Computed properties of SnGe5N8 (Pm)

This crystal was modelled from Si3N4 (P63/m) by replacing Si by Sn, then replacing 83.3% of the Sn by Ge in an ordered pattern.

Our DFT code relaxed the cell in PBEsol, with our DFT code's soft PAW datasets, plane waves to 420 eV, Gaussian smearing of 0.02 eV. That geometry also served for MS2 (VASP). A copy was also relaxed with the machine-learned potential PET-OMAD-S.

Computing times, on virtual CPUs of a shared Intel Xeon (Granite Rapids) server
Method | k-points | One run
PBEsol (our DFT code) | 3×3×7 | 1.8 min on 1 CPU
MS2 (VASP) | 3×3×7 | not given
PET-OMAD-S | n/a | under 1 s on 1 CPU
One run is the wall time to compute the 14-atom cell from scratch, at fixed geometry with those k-points, plus any analysis of its bands, orbitals and charges, which differs between methods.

The crystal is monoclinic, Pm (No. 6), with a = 8.105 Å, b = 3.139 Å, c = 8.201 Å, β = 119.1°. Its sites are N 1b (0.318, 1/2, 0.659), 1a (0.662, 0, 0.327), 1b (0.335, 1/2, 0.022), 1a (0.022, 0, 0.704), 1a (0.296, 0, 0.323), 1b (0.684, 1/2, 0.642), 1a (0.710, 0, 0.997), 1b (0.978, 1/2, 0.323); Ge 1b (0.161, 1/2, 0.763), 1a (0.759, 0, 0.581), 1a (0.405, 0, 0.167), 1b (0.235, 1/2, 0.406), 1a (0.839, 0, 0.249); Sn 1b (0.597, 1/2, 0.836).

At 0 K, PBEsol finds no imaginary vibration at the zone centre. Its PBEsol energy of mixing from Sn3N4 and Ge3N4 in the P63/m structure is +38 meV/atom.

Property | PBEsol | PET-OMAD-S | MS2
Band gap (eV) | 1.53 | n/a | 1.79
Formation energy (eV/atom) | −0.055 | −0.096 | n/a
Volume per atom (Å³) | 13.02 | 12.99 | n/a
Mean static permittivity | 11.9 | n/a | n/a
Bulk modulus (GPa) | 144 | 136 | n/a
Harmonic-mean electron mass (m_e) | 0.217 | n/a | 0.206

In PBEsol the gap is direct; the valence edge is mainly N p; the conduction edge is mainly N s and Ge s. In VASP, PBEsol gives a formation energy of −0.105 eV/atom.